Computed properties of Ba4MgCuGe4O14 (P-4)

This crystal was modelled from Ba2CuGe2O7 (P-421m) by replacing 50% of the Cu by Mg in an ordered pattern.

We optimised the atoms and lattice with plane-wave r2SCAN in VASP, keeping the symmetry. We then ran the hybrid HSE06 (VASP) on the result. For comparison we relaxed it with PBEsol (VASP).

Computing times, on virtual CPUs of a shared Intel Xeon server
Method | k-points | One run
r2SCAN (VASP) | 3×3×4 | not given
r2SCAN (GPAW) | 3×3×4 | 40 min on 8 CPUs
PBEsol (VASP) | 3×3×4 | not given
HSE06 (VASP) | 2×2×3 | not given
One run is the wall time to compute the 24-atom cell from scratch, at fixed geometry with those k-points, plus any analysis of its bands, orbitals and charges, which differs between methods.

The spins were started parallel, and another order may lie lower.

Band gap (eV): r2SCAN gives 1.40, HSE06 gives 3.98, PBEsol gives 0.64
Formation energy (eV/atom): r2SCAN gives −2.429, PBEsol gives −2.278
Spin moment per atom (μB): r2SCAN gives 0.04, HSE06 gives 0.04, PBEsol gives 0.04
Volume per atom (Å³): r2SCAN gives 16.35, PBEsol gives 16.13

In r2SCAN the valence edge is mainly Cu d and O p; the conduction edge is mainly Cu d. PBEsol+DMFT in the program w2dynamics has no result, as its Monte Carlo chains kept copper's hole in too low an orbital.

At 0 K, the machine-learned potential MACE-MPA-0 finds no imaginary vibration in a supercell of 48 atoms.

The crystal is tetragonal, P-4 (No. 81), with a = 8.451 Å, c = 5.494 Å. Its sites are O 2g (0, 1/2, 0.156), 4h (0.642, 0.129, 0.282), 4h (0.074, 0.184, 0.185), 4h (0.316, 0.412, 0.166); Mg 1a (0, 0, 0); Cu 1c (1/2, 1/2, 0); Ge 4h (0.136, 0.356, 0.033); Ba 4h (0.334, 0.166, 0.492). Ba has 8 O at 2.68 to 3.12 Å; Mg has 4 O at 1.96 Å; Cu has 4 O at 1.95 Å.